Relaxed structures: Ta5N6

A uniaxial stress strained Ta5N6 along [11-20]. Positive strain is tensile. The atoms and the rest of the lattice relaxed, so that the only stress is the imposed one.

Ta5N6 (P63/mcm), relaxed in PBE (VASP):
{"group": "P6_3/mcm", "cell": {"a": 5.218, "c": 10.451}, "sites": [["N", "12k", 0, 0.3399, 0.6219], ["Ta", "4d", "1/3", "2/3", 0], ["Ta", "6g", 0, 0.3241, 0.25]]}

Ta5N6 (P63/mcm), -0.8% uniaxial strain along [11-20], relaxed in PBE (VASP):
{"group": "Cmcm", "cell": {"a": 9.057, "b": 5.176, "c": 10.47}, "sites": [["N", "8f", 0, 0.3394, 0.6219], ["N", "16h", 0.17, 0.1692, 0.1219], ["Ta", "4c", 0, 0.3236, 0.25], ["Ta", "8e", 0.1659, 0.5, 0], ["Ta", "8g", 0.1622, 0.1629, 0.75]]}

Ta5N6 (P63/mcm), +0.8% uniaxial strain along [11-20], relaxed in PBE (VASP):
{"group": "Cmcm", "cell": {"a": 9.018, "b": 5.259, "c": 10.431}, "sites": [["N", "8f", 0, 0.3405, 0.1219], ["N", "16h", 0.1699, 0.1706, 0.6219], ["Ta", "4c", 0, 0.3244, 0.75], ["Ta", "8e", 0.1674, 0.5, 0], ["Ta", "8g", 0.1619, 0.1613, 0.25]]}

Ta5N6 (P63/mcm), +1.6% uniaxial strain along [11-20], relaxed in PBE (VASP):
{"group": "Cmcm", "cell": {"a": 9.0, "b": 5.301, "c": 10.412}, "sites": [["N", "8f", 0, 0.3412, 0.1219], ["N", "16h", 0.1699, 0.1713, 0.6218], ["Ta", "4c", 0, 0.3246, 0.75], ["Ta", "8e", 0.1681, 0.5, 0], ["Ta", "8g", 0.1618, 0.1607, 0.25]]}

Ta5N6 (P63/mcm), +1.6% uniaxial strain along [11-20], other dimensions held, relaxed in PBE (VASP):
{"group": "Cmcm", "cell": {"a": 9.037, "b": 5.301, "c": 10.451}, "sites": [["N", "8f", 0, 0.3419, 0.122], ["N", "16h", 0.1704, 0.1714, 0.622], ["Ta", "4c", 0, 0.3241, 0.75], ["Ta", "8e", 0.1678, 0.5, 0], ["Ta", "8g", 0.1617, 0.1609, 0.25]]}
